Relaxed structures: In3GaSe2S2

The amount of Ge in In3GaSe2S2 was varied, by putting it in place of one In atom (next to 1 Ga and 3 S) in cells of 32 and 16 atoms. In each cell the atoms and the lattice relaxed.

In3GaSe2S2 (P3m1), relaxed in PBE+D3(BJ) (GPAW):
{"group": "P3m1", "cell": {"a": 3.879, "c": 16.262}, "sites": [["Ga", "1a", 0, 0, 0.6674], ["In", "1a", 0, 0, 0.8286], ["In", "1c", "2/3", "1/3", 0.1685], ["In", "1c", "2/3", "1/3", 0.3394], ["S", "1a", 0, 0, 0.4125], ["S", "1c", "2/3", "1/3", 0.9014], ["Se", "1a", 0, 0, 0.0848], ["Se", "1c", "2/3", "1/3", 0.5974]]}

In3GaSe2S2 (P3m1), relaxed in r2SCAN+D3(BJ) (GPAW):
{"group": "P3m1", "cell": {"a": 3.869, "c": 16.407}, "sites": [["Ga", "1a", 0, 0, 0.6682], ["In", "1a", 0, 0, 0.8272], ["In", "1c", "2/3", "1/3", 0.1694], ["In", "1c", "2/3", "1/3", 0.3385], ["S", "1a", 0, 0, 0.41], ["S", "1c", "2/3", "1/3", 0.8984], ["Se", "1a", 0, 0, 0.0876], ["Se", "1c", "2/3", "1/3", 0.6006]]}

Ge substituting for In (next to 1 Ga and 3 S) in In3GaSe2S2 (P3m1), 8.33% Ge, spin-polarized, relaxed in PBE+D3(BJ) (GPAW):
{"group": "P3m1", "cell": {"a": 7.766, "c": 16.187}, "sites": [["Ga", "1a", 0, 0, 0.6721], ["Ga", "3d", 0.0016, 0.5008, 0.6664], ["Ge", "1a", 0, 0, 0.8359], ["In", "1b", "1/3", "2/3", 0.1676], ["In", "1b", "1/3", "2/3", 0.3397], ["In", "3d", 0.0046, 0.5023, 0.8278], ["In", "3d", 0.3334, 0.1667, 0.3398], ["In", "3d", 0.3338, 0.1669, 0.1679], ["S", "1a", 0, 0, 0.413], ["S", "1b", "1/3", "2/3", 0.9043], ["S", "3d", 0.3265, 0.1633, 0.8986], ["S", "3d", 0.5, 0, 0.413], ["Se", "1a", 0, 0, 0.0843], ["Se", "1b", "1/3", "2/3", 0.5956], ["Se", "3d", 0.3325, 0.1663, 0.5988], ["Se", "3d", 0.5001, 0.0002, 0.0835]]}

Ge substituting for In (next to 1 Ga and 3 S) in In3GaSe2S2 (P3m1), 16.7% Ge, spin-polarized, relaxed in PBE+D3(BJ) (GPAW):
16
Lattice="3.8957 0 0 -1.9478 3.3738 0 0 0 31.9825" pbc="T T T"
Se 0 0 1.414
In 1.948 1.125 2.765
In 1.948 1.125 5.547
S 0 0 6.727
Se 1.948 1.125 9.726
Ga 0 0 10.849
Ge 0 0 13.37
S 1.948 1.125 14.201
Se 0 0 17.169
In 1.948 1.125 18.526
In 1.948 1.125 21.309
S 0 0 22.484
Se 1.948 1.125 25.491
Ga 0 0 26.621
In 0 0 29.244
S 1.948 1.125 30.417

Ge substituting for In (next to 1 Ga and 3 S) in In3GaSe2S2 (P3m1), 16.7% Ge, spin-polarized, relaxed in r2SCAN+D3(BJ) (GPAW):
16
Lattice="3.8839 0 0 -1.942 3.3636 0 0 0 32.2442" pbc="T T T"
Se 0 0 1.474
In 1.942 1.121 2.806
In 1.942 1.121 5.583
S 0 0 6.749
Se 1.942 1.121 9.877
Ga 0 0 10.971
Ge 0 0 13.46
S 1.942 1.121 14.259
Se 0 0 17.346
In 1.942 1.121 18.682
In 1.942 1.121 21.46
S 0 0 22.623
Se 1.942 1.121 25.744
Ga 0 0 26.848
In 0 0 29.457
S 1.942 1.121 30.616
